Crystal record: BeCd3Zn2S6 (P3m1)

BeCd3Zn2S6 was built from MgCd3Zn2S6 (P3m1; itself made from ZnS by substitution) by replacing Mg by Be.

The geometry is from PBEsol (VASP, 450 eV cutoff) under symmetry constraints. Single-point runs followed with the hybrid HSE06@PBE (GPAW), LDA (Quantum ESPRESSO) and all-electron LDA (VWN) (FLEUR).

Computing times, on virtual CPUs of a shared Intel Xeon server
Method | k-points | One run
PBEsol (VASP) | 7×7×1 | not given
LDA (Quantum ESPRESSO) | 7×7×1 | 15 min on 1 CPU
LDA (VWN) (FLEUR) | 7×7×1 | not given
HSE06@PBE (GPAW) | 4×4×1 | not given
One run is the wall time to compute the 12-atom cell from scratch, at fixed geometry with those k-points, plus any analysis of its bands, orbitals and charges, which differs between methods.

The formation energy's elemental references include the S8 molecule.

The crystal is trigonal (P3m1). Its primitive cell in POSCAR format:
BeCd3Zn2S6
1.0
3.8724 0 0
-1.9362 3.3536 0
0 0 19.4602
Be S Zn Cd
1 6 2 3
Direct
0 0 0.9934
0.3333 0.6667 0.9633
0.6667 0.3333 0.4657
0.6667 0.3333 0.8056
0.3333 0.6667 0.282
0 0 0.6223
0 0 0.0999
0.3333 0.6667 0.8444
0 0 0.5041
0.6667 0.3333 0.3374
0.6667 0.3333 0.6773
0.3333 0.6667 0.1545

Be has 4 S at 2.07 to 2.31 Å; Zn has 4 S at 2.30 to 2.36 Å; Cd has 4 S at 2.47 to 2.50 Å.

Band gap (eV): PBEsol gives 1.40, HSE06@PBE gives 2.48, LDA gives 1.25, LDA (VWN) gives 1.28
Formation energy (eV/atom): PBEsol gives −0.684
Volume per atom (Å³): PBEsol gives 21.06
Mean static permittivity: PBEsol gives 9.6
Bulk modulus (GPa): PBEsol gives 69
Harmonic-mean electron mass (m_e): PBEsol gives 0.170, LDA gives 0.159

In PBEsol the gap is direct; the valence edge is mainly S p; the conduction edge is mainly S s and Cd s.

At 0 K, PBEsol finds no imaginary vibration at the zone centre.